Relaxed structures: WP

Films of WP with (100) faces were cut to different thicknesses. Each has the bulk's composition, and bare surfaces. The in-plane lattice was held at the bulk's, and all atoms relaxed.

WP (Pnma), relaxed in PBE (Quantum ESPRESSO):
{"group": "Pnma", "cell": {"a": 5.755, "b": 3.27, "c": 6.251}, "sites": [["P", "4c", 0.1843, 0.25, 0.0662], ["W", "4c", 0.0138, 0.25, 0.6881]]}

The (100) surface of WP (Pnma), 5.8 Å film, relaxed in PBE (Quantum ESPRESSO):
8
Lattice="3.2694 0 0 0 6.2506 0 0 0 17.9994" pbc="T T F"
P 2.452 3.513 6.675
W 2.452 1.148 7.655
W 0.817 5.122 7.659
P 0.817 2.718 8.534
P 2.452 5.843 9.466
W 2.452 1.997 10.34
W 0.817 4.273 10.345
P 0.817 0.388 11.324

The (100) surface of WP (Pnma), 8.6 Å film, relaxed in PBE (Quantum ESPRESSO):
12
Lattice="3.2694 0 0 0 6.2506 0 0 0 20.8771" pbc="T T F"
P 2.452 3.539 6.691
W 2.452 1.229 7.655
W 0.817 5.14 7.677
P 0.817 2.779 8.561
P 2.452 5.831 9.427
W 2.452 1.952 10.392
W 0.817 4.299 10.485
P 0.817 0.419 11.45
P 2.452 3.472 12.316
W 2.452 1.11 13.2
W 0.817 5.022 13.222
P 0.817 2.712 14.186

The (100) surface of WP (Pnma), 11.5 Å film, relaxed in PBE (Quantum ESPRESSO):
16
Lattice="3.2694 0 0 0 6.2506 0 0 0 23.7549" pbc="T T F"
P 2.452 3.532 6.692
W 2.452 1.222 7.673
W 0.817 5.136 7.69
P 0.817 2.773 8.576
P 2.452 5.8 9.436
W 2.452 1.904 10.364
W 0.817 4.258 10.506
P 0.817 0.378 11.476
P 2.452 3.503 12.279
W 2.452 1.132 13.249
W 0.817 5.029 13.391
P 0.817 2.675 14.319
P 2.452 5.898 15.178
W 2.452 2.01 16.065
W 0.817 4.347 16.081
P 0.817 0.407 17.063
